Relaxed structures: NiGe

The outermost plane of Ge on both faces of a (100) film of NiGe was replaced by Al or Si. The film has 12 atoms in its cell. They relaxed, at the in-plane lattice that an earlier step gave it.

A (100) film of NiGe, about 8 Å thick, relaxed in PBEsol (Quantum ESPRESSO):
12
Lattice="3.4597 0 0 0 5.7255 0 0 0 20.2988" pbc="T T F"
Ge 2.595 3.457 6.581
Ni 2.595 1.112 7.491
Ni 0.865 4.751 7.589
Ge 0.865 2.346 8.403
Ge 2.595 5.223 9.17
Ni 2.595 1.83 10.115
Ni 0.865 3.895 10.184
Ge 0.865 0.503 11.129
Ge 2.595 3.379 11.896
Ni 2.595 0.974 12.709
Ni 0.865 4.613 12.808
Ge 0.865 2.268 13.718

A (100) film of NiGe, about 8 Å thick, with Al for the outermost Ge, relaxed in PBEsol (Quantum ESPRESSO):
12
Lattice="3.4597 0 0 0 5.7255 0 0 0 20.1544" pbc="T T F"
Al 2.595 3.591 6.659
Ni 2.595 1.1 7.419
Ni 0.865 4.898 7.577
Ge 0.865 2.326 8.305
Ge 2.595 5.23 9.137
Ni 2.595 1.835 10.063
Ni 0.865 3.89 10.091
Ge 0.865 0.495 11.017
Ge 2.595 3.399 11.849
Ni 2.595 0.827 12.578
Ni 0.865 4.625 12.735
Al 0.865 2.134 13.495

A (100) film of NiGe, about 8 Å thick, with Si for the outermost Ge, relaxed in PBEsol (Quantum ESPRESSO):
12
Lattice="3.4597 0 0 0 5.7255 0 0 0 20.1544" pbc="T T F"
Si 2.595 3.406 6.698
Ni 2.595 1.14 7.381
Ni 0.865 4.668 7.477
Ge 0.865 2.285 8.355
Ge 2.595 5.254 9.076
Ni 2.595 1.824 10.089
Ni 0.865 3.902 10.066
Ge 0.865 0.471 11.079
Ge 2.595 3.441 11.799
Ni 2.595 1.057 12.677
Ni 0.865 4.586 12.774
Si 0.865 2.32 13.456
